In2BiO5 (C2/c)

The starting structure is a calculated one from the Alexandria database (agm005889115).

Method
Structure relaxed by r2SCAN in our DFT code. Also run on that structure: the hybrid HSE06 (our DFT code) and the hybrid HSEsol+SOC (our DFT code). Relaxed separately: PBEsol (our DFT code).

Computing times, on virtual CPUs of a shared AMD EPYC server
Method | k-points | One run
r2SCAN (our DFT code) | 6×6×4 | 1.7 min on 1 CPU
r2SCAN (VASP) | 6×6×4 | not given
PBEsol (our DFT code) | 6×6×4 | 75 s on 1 CPU
r2SCAN (our DFT code, second run) | 6×6×4 | 73 s on 1 CPU
HSE06 (our DFT code) | 6×6×4 | 1.7 min on 6 CPUs
HSEsol+SOC (our DFT code) | 6×6×4 | 5.5 min on 16 CPUs
One run is the wall time to compute the 16-atom cell from scratch, at fixed geometry with those k-points, plus any analysis of its bands, orbitals and charges, which differs between methods.

HSE06 tends to make a metal's bands too wide and its moments too large, so a GGA is often nearer to measurement. HSEsol+SOC tends to make a metal's bands too wide and its moments too large, so a GGA is often nearer to measurement. HSEsol is HSE06's screened hybrid on PBEsol in place of PBE. The density of states is a broadened average over interpolated bands, and can be 20% or more from the value at the Fermi level itself. A review of the runs doubts the band gap and density of states, as the cell's symmetry or starting geometry may have kept it from a lower structure.

Properties
Property | Method and value
Formation energy (eV/atom) | r2SCAN gives −1.464, PBEsol gives −1.343
Volume per atom (Å³) | r2SCAN gives 14.12, PBEsol gives 14.13
Density of states within 0.4 eV of E_F (states/eV per atom) | r2SCAN gives 0.25, HSE06 gives 0.20, PBEsol gives 0.26, HSEsol+SOC gives 0.20
Highest phonon at Γ (cm⁻¹) | PBEsol gives 582

It has no band gap in r2SCAN, and the states at the Fermi level are mainly O p and Bi s. It has none in HSE06 or HSEsol+SOC either.

Stability
At 0 K, PBEsol finds it unstable, with imaginary vibration at the zone centre (down to 273i cm⁻¹).

Structure
data_In2BiO5
_symmetry_space_group_name_H-M 'C2/c'
_symmetry_Int_Tables_number 15
_cell_length_a 10.975
_cell_length_b 5.708
_cell_length_c 7.714
_cell_angle_alpha 90
_cell_angle_beta 110.73
_cell_angle_gamma 90
loop_
_atom_site_label
_atom_site_fract_x
_atom_site_fract_y
_atom_site_fract_z
O1 0 0.2055 0.75
O2 0.0775 0.3466 0.4427
O3 0.1889 0.158 0.1582
In1 0.1328 0.4937 0.2188
Bi1 0 0 0